Relaxed structures: Sc10In3Te3

In Sc10In3Te3, one In atom in 6 was replaced by Al, Ga or Sn. All runs used one cell of 32 atoms, in which the atoms and the lattice relaxed.

Sc10In3Te3 (P-62m), relaxed in HSE06:
{"group": "P-62m", "cell": {"a": 8.422, "c": 6.013}, "sites": [["In", "3f", 0, 0.6084, 0], ["Sc", "3f", 0, 0.2367, 0], ["Sc", "3g", 0, 0.7594, 0.5], ["Sc", "4h", "1/3", "2/3", 0.2483], ["Te", "3g", 0, 0.3896, 0.5]]}

Sc10In3Te3 (P-62m), relaxed in HSE12s:
{"group": "P-62m", "cell": {"a": 8.429, "c": 6.021}, "sites": [["In", "3f", 0, 0.6084, 0], ["Sc", "3f", 0, 0.2369, 0], ["Sc", "3g", 0, 0.7592, 0.5], ["Sc", "4h", "1/3", "2/3", 0.2483], ["Te", "3g", 0, 0.3897, 0.5]]}

Al substituting for In in Sc10In3Te3 (P-62m), 1 in 6, relaxed in r2SCAN:
{"group": "Amm2", "cell": {"a": 11.992, "b": 14.593, "c": 8.413}, "sites": [["Al", "2a", 0, 0, 0.607], ["In", "2b", 0.5, 0, 0.6094], ["In", "4d", 0, 0.1948, 0.1927], ["In", "4e", 0.5, 0.1954, 0.1963], ["Sc", "2a", 0, 0, 0.2402], ["Sc", "2b", 0.5, 0, 0.2379], ["Sc", "4c", 0.246, 0, 0.7583], ["Sc", "4d", 0, 0.1169, 0.875], ["Sc", "4e", 0.5, 0.1189, 0.8816], ["Sc", "8f", 0.1225, 0.164, 0.5014], ["Sc", "8f", 0.2497, 0.1205, 0.1207], ["Sc", "8f", 0.3756, 0.1666, 0.5009], ["Te", "4c", 0.2484, 0, 0.3904], ["Te", "8f", 0.2492, 0.1951, 0.8061]]}

Al substituting for In in Sc10In3Te3 (P-62m), 1 in 6, relaxed in PBEsol:
{"group": "Amm2", "cell": {"a": 11.796, "b": 14.464, "c": 8.336}, "sites": [["Al", "2a", 0, 0, 0.6056], ["In", "2b", 0.5, 0, 0.6081], ["In", "4d", 0, 0.1955, 0.1935], ["In", "4e", 0.5, 0.196, 0.1968], ["Sc", "2a", 0, 0, 0.2387], ["Sc", "2b", 0.5, 0, 0.2368], ["Sc", "4c", 0.2468, 0, 0.7594], ["Sc", "4d", 0, 0.1163, 0.8758], ["Sc", "4e", 0.5, 0.1183, 0.8821], ["Sc", "8f", 0.1233, 0.1643, 0.5013], ["Sc", "8f", 0.2498, 0.1202, 0.1205], ["Sc", "8f", 0.375, 0.1666, 0.5008], ["Te", "4c", 0.2485, 0, 0.3914], ["Te", "8f", 0.2491, 0.1956, 0.8056]]}

Al substituting for In in Sc10In3Te3 (P-62m), 1 in 6, relaxed in HSE06:
{"group": "Amm2", "cell": {"a": 12.002, "b": 14.562, "c": 8.393}, "sites": [["Al", "2a", 0, 0, 0.606], ["In", "2b", 0.5, 0, 0.6084], ["In", "4d", 0, 0.1953, 0.1932], ["In", "4e", 0.5, 0.1959, 0.1968], ["Sc", "2a", 0, 0, 0.2386], ["Sc", "2b", 0.5, 0, 0.2367], ["Sc", "4c", 0.2465, 0, 0.7593], ["Sc", "4d", 0, 0.1163, 0.8753], ["Sc", "4e", 0.5, 0.1183, 0.8823], ["Sc", "8f", 0.1226, 0.1638, 0.5015], ["Sc", "8f", 0.2496, 0.1201, 0.1203], ["Sc", "8f", 0.3755, 0.1666, 0.5009], ["Te", "4c", 0.2484, 0, 0.3908], ["Te", "8f", 0.2492, 0.1954, 0.8059]]}

Ga substituting for In in Sc10In3Te3 (P-62m), 1 in 6, relaxed in r2SCAN:
{"group": "Amm2", "cell": {"a": 11.988, "b": 14.555, "c": 8.407}, "sites": [["Ga", "2a", 0, 0, 0.6106], ["In", "2b", 0.5, 0, 0.6094], ["In", "4d", 0, 0.195, 0.1923], ["In", "4e", 0.5, 0.1954, 0.1966], ["Sc", "2a", 0, 0, 0.2436], ["Sc", "2b", 0.5, 0, 0.2381], ["Sc", "4c", 0.2467, 0, 0.7567], ["Sc", "4d", 0, 0.116, 0.8741], ["Sc", "4e", 0.5, 0.1188, 0.882], ["Sc", "8f", 0.122, 0.1612, 0.5022], ["Sc", "8f", 0.2492, 0.1204, 0.1198], ["Sc", "8f", 0.3753, 0.1672, 0.5014], ["Te", "4c", 0.2515, 0, 0.3887], ["Te", "8f", 0.248, 0.1955, 0.8059]]}

Ga substituting for In in Sc10In3Te3 (P-62m), 1 in 6, relaxed in PBEsol:
{"group": "Amm2", "cell": {"a": 11.791, "b": 14.427, "c": 8.329}, "sites": [["Ga", "2a", 0, 0, 0.6091], ["In", "2b", 0.5, 0, 0.6081], ["In", "4d", 0, 0.1957, 0.1927], ["In", "4e", 0.5, 0.196, 0.1972], ["Sc", "2a", 0, 0, 0.2427], ["Sc", "2b", 0.5, 0, 0.2369], ["Sc", "4c", 0.2467, 0, 0.7578], ["Sc", "4d", 0, 0.1154, 0.8745], ["Sc", "4e", 0.5, 0.1183, 0.8825], ["Sc", "8f", 0.1226, 0.1613, 0.502], ["Sc", "8f", 0.2493, 0.1201, 0.1197], ["Sc", "8f", 0.3747, 0.1673, 0.5015], ["Te", "4c", 0.2518, 0, 0.3898], ["Te", "8f", 0.2479, 0.196, 0.8055]]}

Ga substituting for In in Sc10In3Te3 (P-62m), 1 in 6, relaxed in HSE06:
{"group": "Amm2", "cell": {"a": 11.998, "b": 14.527, "c": 8.387}, "sites": [["Ga", "2a", 0, 0, 0.609], ["In", "2b", 0.5, 0, 0.6084], ["In", "4d", 0, 0.1955, 0.193], ["In", "4e", 0.5, 0.1959, 0.1971], ["Sc", "2a", 0, 0, 0.2415], ["Sc", "2b", 0.5, 0, 0.2369], ["Sc", "4c", 0.2471, 0, 0.7575], ["Sc", "4d", 0, 0.1156, 0.8747], ["Sc", "4e", 0.5, 0.1183, 0.8825], ["Sc", "8f", 0.1222, 0.1613, 0.5023], ["Sc", "8f", 0.2493, 0.12, 0.1195], ["Sc", "8f", 0.3752, 0.1671, 0.5015], ["Te", "4c", 0.2511, 0, 0.3893], ["Te", "8f", 0.2481, 0.1958, 0.8057]]}

Sn substituting for In in Sc10In3Te3 (P-62m), 1 in 6, relaxed in r2SCAN:
{"group": "Amm2", "cell": {"a": 11.987, "b": 14.617, "c": 8.453}, "sites": [["In", "2b", 0.5, 0, 0.6095], ["In", "4d", 0, 0.1952, 0.1961], ["In", "4e", 0.5, 0.1952, 0.1952], ["Sc", "2a", 0, 0, 0.2406], ["Sc", "2b", 0.5, 0, 0.2379], ["Sc", "4c", 0.2492, 0, 0.7559], ["Sc", "4d", 0, 0.1206, 0.8826], ["Sc", "4e", 0.5, 0.119, 0.8808], ["Sc", "8f", 0.1242, 0.167, 0.5], ["Sc", "8f", 0.2492, 0.121, 0.1203], ["Sc", "8f", 0.3759, 0.167, 0.5002], ["Sn", "2a", 0, 0, 0.6127], ["Te", "4c", 0.2516, 0, 0.3872], ["Te", "8f", 0.2499, 0.1943, 0.8055]]}

Sn substituting for In in Sc10In3Te3 (P-62m), 1 in 6, relaxed in PBEsol:
{"group": "Amm2", "cell": {"a": 11.791, "b": 14.482, "c": 8.374}, "sites": [["In", "2b", 0.5, 0, 0.6083], ["In", "4d", 0, 0.1959, 0.1965], ["In", "4e", 0.5, 0.1958, 0.196], ["Sc", "2a", 0, 0, 0.2396], ["Sc", "2b", 0.5, 0, 0.2367], ["Sc", "4c", 0.2491, 0, 0.7569], ["Sc", "4d", 0, 0.1199, 0.8827], ["Sc", "4e", 0.5, 0.1184, 0.8815], ["Sc", "8f", 0.1248, 0.167, 0.4999], ["Sc", "8f", 0.2493, 0.1207, 0.12], ["Sc", "8f", 0.3752, 0.167, 0.5002], ["Sn", "2a", 0, 0, 0.6108], ["Te", "4c", 0.2516, 0, 0.3884], ["Te", "8f", 0.2499, 0.1947, 0.805]]}

Sn substituting for In in Sc10In3Te3 (P-62m), 1 in 6, relaxed in HSE06:
{"group": "Amm2", "cell": {"a": 11.994, "b": 14.585, "c": 8.429}, "sites": [["In", "2b", 0.5, 0, 0.6083], ["In", "4d", 0, 0.1956, 0.1965], ["In", "4e", 0.5, 0.1957, 0.1957], ["Sc", "2a", 0, 0, 0.2394], ["Sc", "2b", 0.5, 0, 0.237], ["Sc", "4c", 0.2489, 0, 0.7562], ["Sc", "4d", 0, 0.1201, 0.8827], ["Sc", "4e", 0.5, 0.1186, 0.8811], ["Sc", "8f", 0.1244, 0.1673, 0.5002], ["Sc", "8f", 0.2492, 0.1207, 0.1202], ["Sc", "8f", 0.3757, 0.1669, 0.5001], ["Sn", "2a", 0, 0, 0.6111], ["Te", "4c", 0.251, 0, 0.3883], ["Te", "8f", 0.2499, 0.1945, 0.8053]]}

Sn substituting for In in Sc10In3Te3 (P-62m), 1 in 6, relaxed in HSE12s:
{"group": "Amm2", "cell": {"a": 12.012, "b": 14.596, "c": 8.437}, "sites": [["In", "2b", 0.5, 0, 0.6082], ["In", "4d", 0, 0.1957, 0.1966], ["In", "4e", 0.5, 0.1958, 0.1958], ["Sc", "2a", 0, 0, 0.2395], ["Sc", "2b", 0.5, 0, 0.2372], ["Sc", "4c", 0.2489, 0, 0.7562], ["Sc", "4d", 0, 0.1201, 0.8827], ["Sc", "4e", 0.5, 0.1187, 0.8811], ["Sc", "8f", 0.1244, 0.1672, 0.5002], ["Sc", "8f", 0.2492, 0.1207, 0.1201], ["Sc", "8f", 0.3758, 0.1669, 0.5001], ["Sn", "2a", 0, 0, 0.611], ["Te", "4c", 0.251, 0, 0.3885], ["Te", "8f", 0.2499, 0.1947, 0.8051]]}
